Computed properties of V2CSi (Pmn21)

V2CSi was modelled from Mo2CSi (Pmn21; itself made from TiSi by substitution) by replacing Mo by V.

Structure relaxed by r2SCAN in a DFT program. Relaxed separately: the hybrid HSE06 and PBEsol.

Computing times, on virtual CPUs of a shared Intel Xeon server
Method | k-points | One run
r2SCAN | 12×6×7 | 2.5 min on 1 CPU
PBEsol | 12×6×7 | 98 s on 1 CPU
r2SCAN+SOC | 12×6×7 | 3.2 min on 2 CPUs
HSE06 | 10×5×6 | 2.1 min on 4 CPUs
HSEsol+SOC | 10×5×6 | 5.9 min on 16 CPUs
PBEsol+DMFT (w2dynamics) | 12×8×6 | not given
One run is the wall time to compute the 8-atom cell from scratch, at fixed geometry with those k-points, plus any analysis of its bands, orbitals and charges, which differs between methods. DMFT's k-points and times are for primitive cells, which can have fewer atoms, and one run covers its bands and all the iterations of its loop.

The formation energy's elemental references include diamond-cubic C. The resistivity is only the part that phonons cause in a perfect, ordered crystal, by the Boltzmann equation with harmonic phonons and no thermal expansion. In tests, half of 74 compounds measured 1.1 to 2 times r2SCAN's value, or 1.2 to 2.1 times PBEsol's, in part from their defects. A quarter measured more, carbides often several times as much, and a few about a third less than was computed. The mean over directions is the inverse of the mean conductivity, and is near a polycrystal's value. HSE06 tends to make a metal's bands too wide and its moments too large, so a GGA is often nearer to measurement.

{"space_group": "Pmn21 (No. 31)", "abc_angstrom": [2.82, 6.466, 5.057], "angles": [90, 90, 90], "sites": [["C", "2a", 0, 0.6686, 0.7431], ["Si", "2a", 0, 0.194, 0.8282], ["V", "2a", 0, 0.1318, 0.3233], ["V", "2a", 0, 0.5219, 0.1054]]}

Property | r2SCAN | HSE06 | PBEsol
Formation energy (eV/atom) | −0.384 | −0.430 | −0.410
Volume per atom (Å³) | 11.53 | 11.26 | 11.26
Resistivity from phonons at 300 K (mean over directions), in μΩ cm | 39.3 | n/a | 33.9
Bulk modulus (GPa) | n/a | n/a | 184

It has no band gap in r2SCAN, and the states at the Fermi level are mainly V d. It has none in HSE06 or HSEsol+SOC either. Dynamical mean-field theory (PBEsol+DMFT in w2dynamics; U = 4.9 eV and J = 0.64 eV on V d) describes the paramagnet at 600 K. Such results depend on U and J. The paramagnet is a Fermi liquid. It has a mass enhancement of 1.2 and no large unscreened d moment.

At 0 K, r2SCAN finds no imaginary vibration in a supercell of 128 atoms.